Relaxed structures: Sc2ZrNi4Si4

In Sc2ZrNi4Si4, one Si atom in 16 (6-fold site) was replaced by Ga or Pb. All runs used one cell of 44 atoms, in which the atoms and the lattice relaxed.

Sc2ZrNi4Si4 (Immm), relaxed in r2SCAN+rVV10:
{"group": "Immm", "cell": {"a": 3.812, "b": 6.394, "c": 12.576}, "sites": [["Ni", "8l", 0, 0.197, 0.1776], ["Sc", "4i", 0, 0, 0.3738], ["Si", "4g", 0, 0.3065, 0], ["Si", "4j", 0, 0.5, 0.2815], ["Zr", "2b", 0, 0.5, 0.5]]}

Sc2ZrNi4Si4 (Immm), relaxed in HSE12s:
{"group": "Immm", "cell": {"a": 3.807, "b": 6.379, "c": 12.609}, "sites": [["Ni", "8l", 0, 0.198, 0.1786], ["Sc", "4i", 0, 0, 0.3732], ["Si", "4g", 0, 0.3061, 0], ["Si", "4j", 0, 0.5, 0.2818], ["Zr", "2b", 0, 0.5, 0.5]]}

Ga substituting for Si (6-fold site) in Sc2ZrNi4Si4 (Immm), 1 in 16, relaxed in r2SCAN:
{"group": "Fmm2", "cell": {"a": 7.653, "b": 12.851, "c": 25.242}, "sites": [["Ga", "4a", 0, 0, 0.3917], ["Ni", "8c", 0, 0.1507, 0.8384], ["Ni", "8c", 0, 0.1515, 0.1611], ["Ni", "8c", 0, 0.1517, 0.6612], ["Ni", "8c", 0, 0.1554, 0.3367], ["Ni", "16e", 0.2426, 0.1001, 0.9116], ["Ni", "16e", 0.2499, 0.0984, 0.089], ["Sc", "8c", 0, 0.2482, 0.4367], ["Sc", "8c", 0, 0.25, 0.0631], ["Sc", "8d", 0.2497, 0, 0.187], ["Sc", "8d", 0.2498, 0, 0.8132], ["Si", "4a", 0, 0, 0.1093], ["Si", "4a", 0, 0, 0.6101], ["Si", "4a", 0, 0, 0.8904], ["Si", "8b", 0.25, 0.25, 0.1406], ["Si", "8b", 0.25, 0.25, 0.3591], ["Si", "8c", 0, 0.0964, 0.2498], ["Si", "8c", 0, 0.0966, 0.7499], ["Si", "16e", 0.2498, 0.1533, 0.0002], ["Zr", "4a", 0, 0, 0.5022], ["Zr", "4a", 0, 0, 0.9998], ["Zr", "8b", 0.25, 0.25, 0.2498]]}

Ga substituting for Si (6-fold site) in Sc2ZrNi4Si4 (Immm), 1 in 16, relaxed in PBEsol:
{"group": "Fmm2", "cell": {"a": 7.608, "b": 12.791, "c": 25.112}, "sites": [["Ga", "4a", 0, 0, 0.3917], ["Ni", "8c", 0, 0.1508, 0.8383], ["Ni", "8c", 0, 0.1515, 0.1612], ["Ni", "8c", 0, 0.1518, 0.6614], ["Ni", "8c", 0, 0.1552, 0.3367], ["Ni", "16e", 0.2426, 0.1, 0.9117], ["Ni", "16e", 0.25, 0.0984, 0.0889], ["Sc", "8c", 0, 0.2481, 0.4369], ["Sc", "8c", 0, 0.25, 0.0629], ["Sc", "8d", 0.2497, 0, 0.1872], ["Sc", "8d", 0.2499, 0, 0.813], ["Si", "4a", 0, 0, 0.1093], ["Si", "4a", 0, 0, 0.6101], ["Si", "4a", 0, 0, 0.8903], ["Si", "8b", 0.25, 0.25, 0.1406], ["Si", "8b", 0.25, 0.25, 0.3591], ["Si", "8c", 0, 0.0967, 0.2498], ["Si", "8c", 0, 0.0969, 0.7499], ["Si", "16e", 0.2497, 0.153, 0.0002], ["Zr", "4a", 0, 0, 0.5021], ["Zr", "4a", 0, 0, 0.9998], ["Zr", "8b", 0.25, 0.25, 0.2498]]}

Ga substituting for Si (6-fold site) in Sc2ZrNi4Si4 (Immm), 1 in 16, relaxed in r2SCAN+rVV10:
{"group": "Fmm2", "cell": {"a": 7.635, "b": 12.82, "c": 25.183}, "sites": [["Ga", "4a", 0, 0, 0.3917], ["Ni", "8c", 0, 0.1507, 0.8384], ["Ni", "8c", 0, 0.1515, 0.1611], ["Ni", "8c", 0, 0.1518, 0.6613], ["Ni", "8c", 0, 0.1553, 0.3368], ["Ni", "16e", 0.2427, 0.1, 0.9116], ["Ni", "16e", 0.2499, 0.0984, 0.089], ["Sc", "8c", 0, 0.2482, 0.4367], ["Sc", "8c", 0, 0.25, 0.5631], ["Sc", "8d", 0.2497, 0, 0.187], ["Sc", "8d", 0.2499, 0, 0.8132], ["Si", "4a", 0, 0, 0.1093], ["Si", "4a", 0, 0, 0.61], ["Si", "4a", 0, 0, 0.8904], ["Si", "8b", 0.25, 0.25, 0.1407], ["Si", "8b", 0.25, 0.25, 0.3591], ["Si", "8c", 0, 0.0964, 0.2498], ["Si", "8c", 0, 0.0966, 0.7499], ["Si", "16e", 0.2498, 0.1533, 0.0002], ["Zr", "4a", 0, 0, 0.5021], ["Zr", "4a", 0, 0, 0.9998], ["Zr", "8b", 0.25, 0.25, 0.2498]]}

Ga substituting for Si (6-fold site) in Sc2ZrNi4Si4 (Immm), 1 in 16, relaxed in HSE06:
{"group": "Fmm2", "cell": {"a": 7.629, "b": 12.838, "c": 25.265}, "sites": [["Ga", "4a", 0, 0, 0.3921], ["Ni", "8c", 0, 0.1502, 0.8386], ["Ni", "8c", 0, 0.1512, 0.1607], ["Ni", "8c", 0, 0.1515, 0.6609], ["Ni", "8c", 0, 0.1551, 0.337], ["Ni", "16e", 0.242, 0.1005, 0.9113], ["Ni", "16e", 0.2499, 0.0987, 0.0894], ["Sc", "8c", 0, 0.2482, 0.4365], ["Sc", "8c", 0, 0.2499, 0.0631], ["Sc", "8d", 0.2493, 0, 0.8132], ["Sc", "8d", 0.2495, 0, 0.1869], ["Si", "4a", 0, 0, 0.1093], ["Si", "4a", 0, 0, 0.6103], ["Si", "4a", 0, 0, 0.8904], ["Si", "8b", 0.25, 0.25, 0.1405], ["Si", "8b", 0.25, 0.25, 0.3592], ["Si", "8c", 0, 0.0966, 0.2498], ["Si", "8c", 0, 0.0969, 0.7498], ["Si", "16e", 0.2499, 0.1531, 0.0002], ["Zr", "4a", 0, 0, 0.5027], ["Zr", "4a", 0, 0, 0.9997], ["Zr", "8b", 0.25, 0.25, 0.2499]]}

Ga substituting for Si (6-fold site) in Sc2ZrNi4Si4 (Immm), 1 in 16, relaxed in HSE12s:
{"group": "Fmm2", "cell": {"a": 7.624, "b": 12.79, "c": 25.269}, "sites": [["Ga", "4a", 0, 0, 0.3926], ["Ni", "8c", 0, 0.15, 0.8387], ["Ni", "8c", 0, 0.151, 0.1605], ["Ni", "8c", 0, 0.1513, 0.6608], ["Ni", "8c", 0, 0.1549, 0.337], ["Ni", "16e", 0.2416, 0.1008, 0.9111], ["Ni", "16e", 0.2497, 0.099, 0.0895], ["Sc", "8c", 0, 0.2482, 0.4364], ["Sc", "8c", 0, 0.2498, 0.0633], ["Sc", "8d", 0.2492, 0, 0.8133], ["Sc", "8d", 0.2494, 0, 0.1867], ["Si", "4a", 0, 0, 0.109], ["Si", "4a", 0, 0, 0.6102], ["Si", "4a", 0, 0, 0.8906], ["Si", "8b", 0.25, 0.25, 0.1408], ["Si", "8b", 0.25, 0.25, 0.3588], ["Si", "8c", 0, 0.0966, 0.2498], ["Si", "8c", 0, 0.0969, 0.7498], ["Si", "16e", 0.2499, 0.1531, 0.0002], ["Zr", "4a", 0, 0, 0.503], ["Zr", "4a", 0, 0, 0.9997], ["Zr", "8b", 0.25, 0.25, 0.2499]]}

Pb substituting for Si (6-fold site) in Sc2ZrNi4Si4 (Immm), 1 in 16, relaxed in r2SCAN:
{"group": "Fmm2", "cell": {"a": 7.717, "b": 12.885, "c": 25.408}, "sites": [["Ni", "8c", 0, 0.1497, 0.8377], ["Ni", "8c", 0, 0.1514, 0.1607], ["Ni", "8c", 0, 0.1524, 0.6615], ["Ni", "8c", 0, 0.1614, 0.3318], ["Ni", "16e", 0.2253, 0.1032, 0.9136], ["Ni", "16e", 0.249, 0.0982, 0.0894], ["Pb", "4a", 0, 0, 0.3934], ["Sc", "8c", 0, 0.2459, 0.4369], ["Sc", "8c", 0, 0.2491, 0.5638], ["Sc", "8d", 0.2447, 0, 0.811], ["Sc", "8d", 0.2498, 0, 0.1866], ["Si", "4a", 0, 0, 0.1099], ["Si", "4a", 0, 0, 0.6115], ["Si", "4a", 0, 0, 0.8887], ["Si", "8b", 0.25, 0.25, 0.1408], ["Si", "8b", 0.25, 0.25, 0.3587], ["Si", "8c", 0, 0.0961, 0.2484], ["Si", "8c", 0, 0.0971, 0.7491], ["Si", "16e", 0.2486, 0.1538, 0.0013], ["Zr", "4a", 0, 0, 0.0004], ["Zr", "4a", 0, 0, 0.507], ["Zr", "8b", 0.25, 0.25, 0.2493]]}

Pb substituting for Si (6-fold site) in Sc2ZrNi4Si4 (Immm), 1 in 16, relaxed in PBEsol:
{"group": "Fmm2", "cell": {"a": 7.669, "b": 12.822, "c": 25.282}, "sites": [["Ni", "8c", 0, 0.1499, 0.8375], ["Ni", "8c", 0, 0.1515, 0.1607], ["Ni", "8c", 0, 0.1525, 0.6616], ["Ni", "8c", 0, 0.1611, 0.3319], ["Ni", "16e", 0.2254, 0.1032, 0.9137], ["Ni", "16e", 0.2494, 0.0981, 0.0893], ["Pb", "4a", 0, 0, 0.3934], ["Sc", "8c", 0, 0.2454, 0.4372], ["Sc", "8c", 0, 0.2492, 0.5635], ["Sc", "8d", 0.2452, 0, 0.8108], ["Sc", "8d", 0.2496, 0, 0.1868], ["Si", "4a", 0, 0, 0.1097], ["Si", "4a", 0, 0, 0.6117], ["Si", "4a", 0, 0, 0.8884], ["Si", "8b", 0.25, 0.25, 0.1407], ["Si", "8b", 0.25, 0.25, 0.3587], ["Si", "8c", 0, 0.0963, 0.2483], ["Si", "8c", 0, 0.0974, 0.7491], ["Si", "16e", 0.2485, 0.1536, 0.0014], ["Zr", "4a", 0, 0, 0.0003], ["Zr", "4a", 0, 0, 0.507], ["Zr", "8b", 0.25, 0.25, 0.2493]]}

Pb substituting for Si (6-fold site) in Sc2ZrNi4Si4 (Immm), 1 in 16, relaxed in r2SCAN+rVV10:
{"group": "Fmm2", "cell": {"a": 7.698, "b": 12.854, "c": 25.346}, "sites": [["Ni", "8c", 0, 0.1498, 0.8377], ["Ni", "8c", 0, 0.1514, 0.1607], ["Ni", "8c", 0, 0.1524, 0.6615], ["Ni", "8c", 0, 0.1612, 0.332], ["Ni", "16e", 0.2256, 0.1032, 0.9135], ["Ni", "16e", 0.2491, 0.0982, 0.0894], ["Pb", "4a", 0, 0, 0.3934], ["Sc", "8c", 0, 0.2459, 0.4369], ["Sc", "8c", 0, 0.2491, 0.5638], ["Sc", "8d", 0.2448, 0, 0.8111], ["Sc", "8d", 0.2497, 0, 0.1866], ["Si", "4a", 0, 0, 0.1098], ["Si", "4a", 0, 0, 0.6115], ["Si", "4a", 0, 0, 0.8887], ["Si", "8b", 0.25, 0.25, 0.1408], ["Si", "8b", 0.25, 0.25, 0.3586], ["Si", "8c", 0, 0.0961, 0.2484], ["Si", "8c", 0, 0.0971, 0.7491], ["Si", "16e", 0.2486, 0.1538, 0.0013], ["Zr", "4a", 0, 0, 0.0004], ["Zr", "4a", 0, 0, 0.5069], ["Zr", "8b", 0.25, 0.25, 0.2493]]}

Pb substituting for Si (6-fold site) in Sc2ZrNi4Si4 (Immm), 1 in 16, relaxed in HSE06:
{"group": "Fmm2", "cell": {"a": 7.692, "b": 12.871, "c": 25.408}, "sites": [["Ni", "8c", 0, 0.1493, 0.8382], ["Ni", "8c", 0, 0.1511, 0.1602], ["Ni", "8c", 0, 0.152, 0.6611], ["Ni", "8c", 0, 0.1605, 0.3326], ["Ni", "16e", 0.2251, 0.1034, 0.9132], ["Ni", "16e", 0.248, 0.0985, 0.0896], ["Pb", "4a", 0, 0, 0.3937], ["Sc", "8c", 0, 0.2458, 0.4368], ["Sc", "8c", 0, 0.2486, 0.5639], ["Sc", "8d", 0.2449, 0, 0.811], ["Sc", "8d", 0.2498, 0, 0.6866], ["Si", "4a", 0, 0, 0.1105], ["Si", "4a", 0, 0, 0.6113], ["Si", "4a", 0, 0, 0.8883], ["Si", "8b", 0.25, 0.25, 0.1407], ["Si", "8b", 0.25, 0.25, 0.3586], ["Si", "8c", 0, 0.0964, 0.2485], ["Si", "8c", 0, 0.0975, 0.7491], ["Si", "16e", 0.2485, 0.1538, 0.0012], ["Zr", "4a", 0, 0, 0.0005], ["Zr", "4a", 0, 0, 0.5069], ["Zr", "8b", 0.25, 0.25, 0.2493]]}

Pb substituting for Si (6-fold site) in Sc2ZrNi4Si4 (Immm), 1 in 16, relaxed in HSE12s:
{"group": "Fmm2", "cell": {"a": 7.688, "b": 12.819, "c": 25.43}, "sites": [["Ni", "8c", 0, 0.149, 0.8381], ["Ni", "8c", 0, 0.1509, 0.1602], ["Ni", "8c", 0, 0.1518, 0.6611], ["Ni", "8c", 0, 0.1607, 0.3318], ["Ni", "16e", 0.2243, 0.1036, 0.9135], ["Ni", "16e", 0.248, 0.0986, 0.0897], ["Pb", "4a", 0, 0, 0.3937], ["Sc", "8c", 0, 0.2457, 0.4365], ["Sc", "8c", 0, 0.2485, 0.5641], ["Sc", "8d", 0.2447, 0, 0.8112], ["Sc", "8d", 0.25, 0, 0.6863], ["Si", "4a", 0, 0, 0.1104], ["Si", "4a", 0, 0, 0.6111], ["Si", "4a", 0, 0, 0.8886], ["Si", "8b", 0.25, 0.25, 0.1411], ["Si", "8b", 0.25, 0.25, 0.3581], ["Si", "8c", 0, 0.0964, 0.2484], ["Si", "8c", 0, 0.0974, 0.7491], ["Si", "16e", 0.2485, 0.1538, 0.0013], ["Zr", "4a", 0, 0, 0.001], ["Zr", "4a", 0, 0, 0.5069], ["Zr", "8b", 0.25, 0.25, 0.2492]]}
